Relaxed structures: LiCrBr4

One point defect at a time was put into a sheet of LiCrBr4: Cr-on-Li antisite; Cr vacancy. The perfect cell has 36 atoms. Its lattice was held, and the atoms relaxed.

A sheet of LiCrBr4, spin-polarized, relaxed in r2SCAN:
36
Lattice="-6.6144 11.1484 0 -6.6144 -11.1484 0 0 0 15.9274" pbc="T T F"
Br -10.893 -3.716 6.512
Br -4.278 -3.716 6.512
Br -10.893 0 6.512
Br -4.278 0 6.512
Br -10.893 3.716 6.512
Br -4.278 3.716 6.512
Br -7.872 -5.574 6.55
Br -7.872 -1.858 6.55
Br -1.258 -1.858 6.55
Br -7.872 1.858 6.55
Br -1.258 1.858 6.55
Br -7.872 5.574 6.55
Li -6.614 -7.432 7.964
Cr -3.307 -5.574 7.964
Li -6.614 -3.716 7.964
Cr -9.922 -1.858 7.964
Cr -3.307 -1.858 7.964
Li -6.614 0 7.964
Li 0 0 7.964
Cr -9.922 1.858 7.964
Cr -3.307 1.858 7.964
Li -6.614 3.716 7.964
Cr -3.307 5.574 7.964
Li -6.614 7.432 7.964
Br -5.357 -5.574 9.377
Br -8.951 -3.716 9.416
Br -2.336 -3.716 9.416
Br -11.971 -1.858 9.377
Br -5.357 -1.858 9.377
Br -8.951 0 9.416
Br -2.336 0 9.416
Br -11.971 1.858 9.377
Br -5.357 1.858 9.377
Br -8.951 3.716 9.416
Br -2.336 3.716 9.416
Br -5.357 5.574 9.377

A sheet of LiCrBr4, spin-polarized, relaxed in PBEsol:
36
Lattice="-6.5093 10.9889 0 -6.5093 -10.9889 0 0 0 15.9274" pbc="T T F"
Br -10.72 -3.663 6.533
Br -4.211 -3.663 6.533
Br -10.72 0 6.533
Br -4.211 0 6.533
Br -10.72 3.663 6.533
Br -4.211 3.663 6.533
Br -7.748 -5.494 6.551
Br -7.748 -1.831 6.551
Br -1.239 -1.831 6.551
Br -7.748 1.831 6.551
Br -1.239 1.831 6.551
Br -7.748 5.494 6.551
Li -6.509 -7.326 7.964
Cr -3.255 -5.494 7.964
Li -6.509 -3.663 7.964
Cr -9.764 -1.831 7.964
Cr -3.255 -1.831 7.964
Li -6.509 0 7.964
Li 0 0 7.964
Cr -9.764 1.831 7.964
Cr -3.255 1.831 7.964
Li -6.509 3.663 7.964
Cr -3.255 5.494 7.964
Li -6.509 7.326 7.964
Br -5.27 -5.494 9.376
Br -8.808 -3.663 9.394
Br -2.298 -3.663 9.394
Br -11.78 -1.831 9.376
Br -5.27 -1.831 9.376
Br -8.808 0 9.394
Br -2.298 0 9.394
Br -11.78 1.831 9.376
Br -5.27 1.831 9.376
Br -8.808 3.663 9.394
Br -2.298 3.663 9.394
Br -5.27 5.494 9.376

A neutral Cr-on-Li antisite in a sheet of LiCrBr4, 36-atom cell, spin-polarized, relaxed in r2SCAN:
36
Lattice="-6.6144 11.1484 0 -6.6144 -11.1484 0 0 0 15.9274" pbc="T T F"
Br -10.832 0 6.356
Br -7.871 -5.598 6.532
Br -10.906 -3.748 6.473
Br -4.283 -3.71 6.524
Br -7.821 -1.881 6.498
Br -7.821 1.881 6.498
Br -10.906 3.748 6.473
Br -4.283 3.71 6.524
Br -7.871 5.598 6.532
Br -1.224 -1.789 6.628
Br -4.317 0 6.558
Br -1.224 1.789 6.628
Cr -9.868 -1.857 7.877
Cr -9.868 1.857 7.877
Li -6.614 -7.331 7.964
Cr -3.307 -5.574 7.964
Li -6.614 -3.733 7.964
Li -6.614 0 7.964
Cr 0 0 7.964
Li -6.614 3.733 7.964
Cr -3.307 5.574 7.964
Li -6.614 7.331 7.964
Cr -3.361 -1.857 8.051
Cr -3.361 1.857 8.051
Br -12.005 -1.789 9.299
Br -12.005 1.789 9.299
Br -5.358 -5.598 9.396
Br -8.946 -3.71 9.403
Br -5.407 -1.881 9.429
Br -8.912 0 9.369
Br -5.407 1.881 9.429
Br -8.946 3.71 9.403
Br -5.358 5.598 9.396
Br -2.323 -3.748 9.454
Br -2.323 3.748 9.454
Br -2.397 0 9.571

A neutral Cr-on-Li antisite in a sheet of LiCrBr4, 36-atom cell, spin-polarized, relaxed in PBEsol:
36
Lattice="-6.5093 10.9889 0 -6.5093 -10.9889 0 0 0 15.9274" pbc="T T F"
Br -10.838 0 6.447
Br -7.751 -5.497 6.524
Br -10.754 -3.693 6.516
Br -4.214 -3.678 6.523
Br -7.751 -1.826 6.52
Br -4.23 0 6.533
Br -7.751 1.826 6.52
Br -10.754 3.693 6.516
Br -4.214 3.678 6.523
Br -7.751 5.497 6.524
Br -1.158 -1.758 6.606
Br -1.158 1.758 6.606
Cr -9.743 -1.825 7.924
Cr -9.743 1.825 7.924
Li -6.509 -7.189 7.964
Cr -3.255 -5.494 7.964
Li -6.509 -3.666 7.964
Cr -3.275 -1.825 8.004
Li -6.509 0 7.964
Cr 0 0 7.964
Cr -3.275 1.825 8.004
Li -6.509 3.666 7.964
Cr -3.255 5.494 7.964
Li -6.509 7.189 7.964
Br -11.86 -1.758 9.322
Br -11.86 1.758 9.322
Br -5.268 -5.497 9.404
Br -8.805 -3.678 9.404
Br -2.264 -3.693 9.412
Br -5.267 -1.826 9.408
Br -8.788 0 9.394
Br -5.267 1.826 9.408
Br -8.805 3.678 9.404
Br -2.264 3.693 9.412
Br -5.268 5.497 9.404
Br -2.18 0 9.481

A neutral Cr vacancy in a sheet of LiCrBr4, 36-atom cell, spin-polarized, relaxed in r2SCAN:
35
Lattice="-6.6144 11.1484 0 -6.6144 -11.1484 0 0 0 15.9274" pbc="T T F"
Br -4.33 -7.248 6.455
Br -7.889 -5.527 6.519
Br -10.905 -3.716 6.542
Br -4.291 -3.716 6.542
Br -1.275 -1.905 6.519
Br -7.888 -1.757 6.522
Br -10.945 -0.184 6.455
Br -4.312 -0.001 6.545
Br -1.293 1.858 6.487
Br -4.312 3.717 6.545
Br -7.888 5.473 6.522
Br -7.954 1.858 6.572
Li -6.566 -7.474 7.808
Li -13.18 0.041 7.808
Cr -9.922 -5.554 7.964
Li -6.614 -3.716 7.964
Cr -3.307 -1.878 7.964
Cr -9.922 -1.748 7.964
Cr -3.307 1.858 7.964
Cr -9.922 5.464 7.964
Li -6.614 7.432 7.964
Li -6.663 0.041 8.119
Li -6.663 3.675 8.119
Br -5.341 -5.675 9.405
Br -8.938 -3.716 9.386
Br -2.324 -3.716 9.386
Br -5.339 -1.905 9.408
Br -11.955 -1.757 9.405
Br -2.302 -0.001 9.382
Br -11.889 1.858 9.355
Br -5.321 1.858 9.44
Br -2.302 3.717 9.382
Br -5.339 5.621 9.408
Br -8.899 -0.184 9.472
Br -8.899 3.9 9.472

A neutral Cr vacancy in a sheet of LiCrBr4, 36-atom cell, spin-polarized, relaxed in PBEsol:
35
Lattice="-6.5093 10.9889 0 -6.5093 -10.9889 0 0 0 15.9274" pbc="T T F"
Br -4.241 -7.058 6.481
Br -7.766 -5.533 6.548
Br -7.767 -1.855 6.535
Br -1.257 -1.793 6.548
Br -10.75 -0.268 6.481
Br -4.246 0.028 6.543
Br -1.275 1.831 6.523
Br -4.246 3.635 6.543
Br -7.767 5.518 6.535
Br -10.721 -3.731 6.557
Br -4.212 -3.595 6.557
Br -7.831 1.831 6.565
Li -6.377 -7.411 7.965
Li -6.509 -3.663 7.964
Cr -9.764 -1.786 7.964
Cr -3.255 -1.792 7.964
Li -12.886 0.085 7.965
Li -6.642 0.085 7.962
Cr -3.255 1.831 7.964
Li -6.642 3.578 7.962
Cr -9.764 5.449 7.964
Cr -3.255 5.455 7.964
Li -6.509 7.326 7.964
Br -5.252 -5.471 9.392
Br -8.807 -3.731 9.371
Br -2.297 -3.595 9.371
Br -11.761 -1.855 9.392
Br -5.253 -1.793 9.379
Br -8.778 -0.268 9.447
Br -2.264 0.028 9.384
Br -11.697 1.831 9.363
Br -5.235 1.831 9.404
Br -2.264 3.635 9.384
Br -8.778 3.931 9.447
Br -5.253 5.456 9.379
